Relaxed structures: Ti2O

The amount of N in Ti2O was varied, by putting it in place of one O atom in cells of 54, 27 and 12 atoms. In each cell the atoms and the lattice relaxed.

Ti2O (P-3m1), relaxed in SOGGA (VASP):
{"group": "P-3m1", "cell": {"a": 2.95, "c": 4.715}, "sites": [["O", "1a", 0, 0, 0], ["Ti", "2d", "1/3", "2/3", 0.7375]]}

Ti2O (P-3m1), relaxed in vdW-DF-cx (Quantum ESPRESSO):
{"group": "P-3m1", "cell": {"a": 2.951, "c": 4.758}, "sites": [["O", "1a", 0, 0, 0], ["Ti", "2d", "1/3", "2/3", 0.7339]]}

Ti2O (P-3m1), relaxed in rev-vdW-DF2 (CP2K):
{"group": "P-3m1", "cell": {"a": 2.961, "c": 4.791}, "sites": [["O", "1a", 0, 0, 0], ["Ti", "2d", "1/3", "2/3", 0.7331]]}

N substituting for O in Ti2O (P-3m1), 5.56% N, relaxed in r2SCAN (our DFT code):
{"group": "R-3m", "cell": {"a": 8.867, "c": 28.825}, "sites": [["N", "3a", 0, 0, 0], ["O", "3b", 0, 0, 0.5], ["O", "6c", 0, 0, 0.1666], ["O", "6c", 0, 0, 0.3332], ["O", "18f", 0, 0.3351, 0], ["O", "18g", 0, 0.3334, 0.5], ["Ti", "18h", 0.1096, 0.2192, 0.0434], ["Ti", "18h", 0.1108, 0.5554, 0.0449], ["Ti", "18h", 0.111, 0.5555, 0.3783], ["Ti", "18h", 0.111, 0.5555, 0.2114], ["Ti", "18h", 0.111, 0.5555, 0.5448], ["Ti", "18h", 0.1111, 0.2222, 0.2113]]}

N substituting for O in Ti2O (P-3m1), 5.56% N, relaxed in PBEsol (our DFT code):
{"group": "R-3m", "cell": {"a": 8.872, "c": 28.288}, "sites": [["N", "3a", 0, 0, 0], ["O", "3b", 0, 0, 0.5], ["O", "6c", 0, 0, 0.1666], ["O", "6c", 0, 0, 0.3332], ["O", "18f", 0, 0.3342, 0], ["O", "18g", 0, 0.3334, 0.5], ["Ti", "18h", 0.1097, 0.2193, 0.0427], ["Ti", "18h", 0.1108, 0.5554, 0.5436], ["Ti", "18h", 0.1108, 0.5554, 0.0437], ["Ti", "18h", 0.111, 0.5555, 0.3772], ["Ti", "18h", 0.111, 0.2221, 0.5436], ["Ti", "18h", 0.1111, 0.2221, 0.2103]]}

N substituting for O in Ti2O (P-3m1), 5.56% N, relaxed in SOGGA (VASP):
{"group": "R-3m", "cell": {"a": 8.862, "c": 28.239}, "sites": [["N", "3a", 0, 0, 0], ["O", "3b", 0, 0, 0.5], ["O", "6c", 0, 0, 0.1666], ["O", "6c", 0, 0, 0.3332], ["O", "18f", 0, 0.3341, 0], ["O", "18g", 0, 0.3334, 0.5], ["Ti", "18h", 0.1097, 0.2193, 0.0427], ["Ti", "18h", 0.1108, 0.5554, 0.5435], ["Ti", "18h", 0.1109, 0.5554, 0.0437], ["Ti", "18h", 0.111, 0.5555, 0.3771], ["Ti", "18h", 0.111, 0.2221, 0.5436], ["Ti", "18h", 0.1111, 0.2221, 0.2102]]}

N substituting for O in Ti2O (P-3m1), 5.56% N, relaxed in r2SCAN+rVV10 (our DFT code):
{"group": "R-3m", "cell": {"a": 8.847, "c": 28.745}, "sites": [["N", "3a", 0, 0, 0], ["O", "3b", 0, 0, 0.5], ["O", "6c", 0, 0, 0.1666], ["O", "6c", 0, 0, 0.3332], ["O", "18f", 0, 0.3351, 0], ["O", "18g", 0, 0.3334, 0.5], ["Ti", "18h", 0.1097, 0.2193, 0.0434], ["Ti", "18h", 0.1108, 0.5554, 0.0448], ["Ti", "18h", 0.111, 0.5555, 0.3783], ["Ti", "18h", 0.111, 0.5555, 0.5447], ["Ti", "18h", 0.111, 0.5555, 0.2114], ["Ti", "18h", 0.1111, 0.2222, 0.2113]]}

N substituting for O in Ti2O (P-3m1), 5.56% N, relaxed in HSE06 (our DFT code):
{"group": "R-3m", "cell": {"a": 8.814, "c": 28.699}, "sites": [["N", "3a", 0, 0, 0], ["O", "3b", 0, 0, 0.5], ["O", "6c", 0, 0, 0.1666], ["O", "6c", 0, 0, 0.3331], ["O", "18f", 0, 0.3353, 0], ["O", "18g", 0, 0.3334, 0.5], ["Ti", "18h", 0.1095, 0.2189, 0.0436], ["Ti", "18h", 0.1107, 0.5554, 0.0452], ["Ti", "18h", 0.1109, 0.5555, 0.2118], ["Ti", "18h", 0.111, 0.5555, 0.3788], ["Ti", "18h", 0.1111, 0.5555, 0.8783], ["Ti", "18h", 0.1111, 0.2222, 0.8785]]}

N substituting for O in Ti2O (P-3m1), 5.56% N, relaxed in HISS (our DFT code):
{"group": "R-3m", "cell": {"a": 8.756, "c": 28.748}, "sites": [["N", "3a", 0, 0, 0], ["O", "3b", 0, 0, 0.5], ["O", "6c", 0, 0, 0.1665], ["O", "6c", 0, 0, 0.3331], ["O", "18f", 0, 0.3355, 0], ["O", "18g", 0, 0.3334, 0.5], ["Ti", "18h", 0.1095, 0.2189, 0.044], ["Ti", "18h", 0.1108, 0.5554, 0.0457], ["Ti", "18h", 0.1108, 0.5554, 0.2123], ["Ti", "18h", 0.111, 0.5555, 0.3792], ["Ti", "18h", 0.111, 0.5555, 0.8788], ["Ti", "18h", 0.111, 0.2221, 0.879]]}

N substituting for O in Ti2O (P-3m1), 11.1% N, relaxed in r2SCAN (our DFT code):
{"group": "R-3m", "cell": {"a": 8.88, "c": 14.387}, "sites": [["N", "3a", 0, 0, 0], ["O", "6c", 0, 0, 0.3335], ["O", "18f", 0, 0.3351, 0], ["Ti", "18h", 0.1096, 0.2191, 0.9134], ["Ti", "18h", 0.1106, 0.5553, 0.9103], ["Ti", "18h", 0.1111, 0.5555, 0.2437]]}

N substituting for O in Ti2O (P-3m1), 11.1% N, relaxed in PBEsol (our DFT code):
{"group": "R-3m", "cell": {"a": 8.884, "c": 14.121}, "sites": [["N", "3a", 0, 0, 0], ["O", "6c", 0, 0, 0.3334], ["O", "18f", 0, 0.3341, 0], ["Ti", "18h", 0.1096, 0.2191, 0.9149], ["Ti", "18h", 0.1106, 0.5553, 0.913], ["Ti", "18h", 0.111, 0.5555, 0.2461]]}

N substituting for O in Ti2O (P-3m1), 11.1% N, relaxed in SOGGA (VASP):
{"group": "R-3m", "cell": {"a": 8.874, "c": 14.098}, "sites": [["N", "3a", 0, 0, 0], ["O", "6c", 0, 0, 0.3334], ["O", "18f", 0, 0.3341, 0], ["Ti", "18h", 0.1096, 0.2191, 0.9149], ["Ti", "18h", 0.1106, 0.5553, 0.9132], ["Ti", "18h", 0.111, 0.5555, 0.2462]]}

N substituting for O in Ti2O (P-3m1), 11.1% N, relaxed in r2SCAN+rVV10 (our DFT code):
{"group": "R-3m", "cell": {"a": 8.859, "c": 14.349}, "sites": [["N", "3a", 0, 0, 0], ["O", "6c", 0, 0, 0.3334], ["O", "18f", 0, 0.3351, 0], ["Ti", "18h", 0.1096, 0.2193, 0.9134], ["Ti", "18h", 0.1106, 0.5553, 0.9104], ["Ti", "18h", 0.1111, 0.5555, 0.2438]]}

N substituting for O in Ti2O (P-3m1), 11.1% N, relaxed in HSE06 (our DFT code):
{"group": "R-3m", "cell": {"a": 8.826, "c": 14.323}, "sites": [["N", "3a", 0, 0, 0], ["O", "6c", 0, 0, 0.3335], ["O", "18f", 0, 0.3353, 0], ["Ti", "18h", 0.1095, 0.2189, 0.9131], ["Ti", "18h", 0.1105, 0.5552, 0.9096], ["Ti", "18h", 0.1111, 0.5555, 0.2429]]}

N substituting for O in Ti2O (P-3m1), 11.1% N, relaxed in HISS (our DFT code):
{"group": "R-3m", "cell": {"a": 8.768, "c": 14.344}, "sites": [["N", "3a", 0, 0, 0], ["O", "6c", 0, 0, 0.3334], ["O", "18f", 0, 0.3356, 0], ["Ti", "18h", 0.1095, 0.219, 0.9121], ["Ti", "18h", 0.1107, 0.5553, 0.9086], ["Ti", "18h", 0.111, 0.5555, 0.242]]}

N substituting for O in Ti2O (P-3m1), 25% N, relaxed in r2SCAN (our DFT code):
{"group": "C2/m", "cell": {"a": 9.551, "b": 5.942, "c": 7.01, "beta": 132.85}, "sites": [["N", "2a", 0, 0, 0], ["O", "2b", 0, 0.5, 0], ["O", "4f", 0.25, 0.25, 0.5], ["Ti", "4i", 0.1987, 0, 0.667], ["Ti", "4i", 0.2057, 0.5, 0.6719], ["Ti", "8j", 0.047, 0.2464, 0.835]]}

N substituting for O in Ti2O (P-3m1), 25% N, relaxed in PBEsol (our DFT code):
{"group": "C2/m", "cell": {"a": 9.42, "b": 5.929, "c": 6.963, "beta": 132.53}, "sites": [["N", "2a", 0, 0, 0], ["O", "2b", 0, 0.5, 0], ["O", "4f", 0.25, 0.25, 0.5], ["Ti", "4i", 0.2016, 0, 0.6666], ["Ti", "4i", 0.208, 0.5, 0.6714], ["Ti", "8j", 0.045, 0.2465, 0.835]]}

N substituting for O in Ti2O (P-3m1), 25% N, relaxed in SOGGA (VASP):
{"group": "C2/m", "cell": {"a": 9.409, "b": 5.921, "c": 6.953, "beta": 132.53}, "sites": [["N", "2a", 0, 0, 0], ["O", "2b", 0, 0.5, 0], ["O", "4f", 0.25, 0.25, 0.5], ["Ti", "4i", 0.2017, 0, 0.6666], ["Ti", "4i", 0.208, 0.5, 0.6714], ["Ti", "8j", 0.045, 0.2465, 0.835]]}

N substituting for O in Ti2O (P-3m1), 25% N, relaxed in vdW-DF-cx (Quantum ESPRESSO):
{"group": "C2/m", "cell": {"a": 9.465, "b": 5.932, "c": 6.977, "beta": 132.65}, "sites": [["N", "2a", 0, 0, 0], ["O", "2b", 0, 0.5, 0], ["O", "4f", 0.25, 0.25, 0.5], ["Ti", "4i", 0.2001, 0, 0.6668], ["Ti", "4i", 0.2068, 0.5, 0.6716], ["Ti", "8j", 0.0461, 0.2464, 0.835]]}

N substituting for O in Ti2O (P-3m1), 25% N, relaxed in r2SCAN+rVV10 (our DFT code):
{"group": "C2/m", "cell": {"a": 9.527, "b": 5.928, "c": 6.995, "beta": 132.85}, "sites": [["N", "2a", 0, 0, 0], ["O", "2b", 0, 0.5, 0], ["O", "4f", 0.25, 0.25, 0.5], ["Ti", "4i", 0.1988, 0, 0.6669], ["Ti", "4i", 0.2056, 0.5, 0.6716], ["Ti", "8j", 0.0471, 0.2466, 0.835]]}

N substituting for O in Ti2O (P-3m1), 25% N, relaxed in HSE06 (our DFT code):
{"group": "C2/m", "cell": {"a": 9.507, "b": 5.905, "c": 6.97, "beta": 132.89}, "sites": [["N", "2a", 0, 0, 0], ["O", "2b", 0, 0.5, 0], ["O", "4f", 0.25, 0.25, 0.5], ["Ti", "4i", 0.1974, 0, 0.6675], ["Ti", "4i", 0.2047, 0.5, 0.6725], ["Ti", "8j", 0.0475, 0.2463, 0.8349]]}

N substituting for O in Ti2O (P-3m1), 25% N, relaxed in HISS (our DFT code):
{"group": "C2/m", "cell": {"a": 9.525, "b": 5.865, "c": 6.95, "beta": 133.13}, "sites": [["N", "2a", 0, 0, 0], ["O", "2b", 0, 0.5, 0], ["O", "4f", 0.25, 0.25, 0.5], ["Ti", "4i", 0.1956, 0, 0.6675], ["Ti", "4i", 0.2025, 0.5, 0.6722], ["Ti", "8j", 0.0493, 0.2464, 0.8352]]}

N substituting for O in Ti2O (P-3m1), 25% N, relaxed in rev-vdW-DF2 (CP2K):
{"group": "C2/m", "cell": {"a": 9.521, "b": 5.954, "c": 7.009, "beta": 132.7}, "sites": [["N", "2a", 0, 0, 0], ["O", "2b", 0, 0.5, 0], ["O", "4f", 0.25, 0.25, 0.5], ["Ti", "4i", 0.1996, 0, 0.6671], ["Ti", "4i", 0.2065, 0.5, 0.6718], ["Ti", "8j", 0.0464, 0.2464, 0.8349]]}
